Computed properties of Ga6PSb5 (C2)

Ga6PSb5 was modelled from Ga6PAs5 (C2; itself made from GaAs by substitution) by replacing As by Sb.

Structure relaxed by HSE06 in our DFT code. Relaxed separately: r2SCAN (our DFT code) and the machine-learned potential PET-OMat-S.

Computing times, on virtual CPUs of a shared AMD EPYC server
Method | k-points | One run
HSE06 (our DFT code) | 6×6×4 | 94 s on 8 CPUs
HSE06 (VASP) | 3×3×2 | not given
r2SCAN (our DFT code) | 6×6×4 | 3.6 min on 1 CPU
r2SCAN+D4 (VASP) | 6×6×4 | not given
HLE17 (VASP) | 6×6×4 | not given
PBE0-1/3 (our DFT code) | 3×3×2 | 82 s on 2 CPUs
PET-OMat-S | n/a | under 1 s on 1 CPU
One run is the wall time to compute the 12-atom cell from scratch, at fixed geometry with those k-points, plus any analysis of its bands, orbitals and charges, which differs between methods. Semilocal runs correct the energies, forces and stresses of HSE06 (VASP) and PBE0-1/3 (our DFT code) for a coarse k-mesh, and a single run's time leaves them out.

Spin-orbit coupling is left out of the properties listed below, though the crystal holds Sb. The formation energy's elemental references include orthorhombic P. A review of the runs doubts the band gap from LDA (CP2K) and LDA (VASP), as the result may owe much to the strain of another method's geometry.

Property | Method and value
Band gap (eV) | HSE06 gives 0.84, r2SCAN gives 0.52
Formation energy (eV/atom) | HSE06 gives −0.269, r2SCAN gives −0.257, PET-OMat-S gives −0.166
Volume per atom (Å³) | HSE06 gives 27.30, r2SCAN gives 27.20, PET-OMat-S gives 28.28
Bulk modulus (GPa) | PET-OMat-S gives 48

In HSE06 the gap is direct; the valence edge is mainly Sb p; the conduction edge is mainly Ga s and Sb s. PBE0-1/3 typically makes a semiconductor's gap 1.1 eV too wide. The hybrid PBE0-1/3 in our DFT code disagrees on the band gap, giving 2.08 eV. Local-orbital LDA in the program CP2K disagrees on the band gap, giving 0.00 eV.

At 0 K, PBEsol in our DFT code finds no imaginary vibration at the zone centre.

The crystal is monoclinic, C2 (No. 5), with a = 13.456 Å, b = 6.019 Å, c = 8.525 Å, β = 108.4°. Its sites are P 2a (0, 0.248, 0); Ga 4c (0.0014, 0.017, 0.768), 4c (0.3350, 0.007, 0.416), 4c (0.1549, 0.477, 0.075); Sb 2b (0, 0.249, 1/2), 4c (0.3333, 0.250, 0.160), 4c (0.1648, 0.751, 0.325).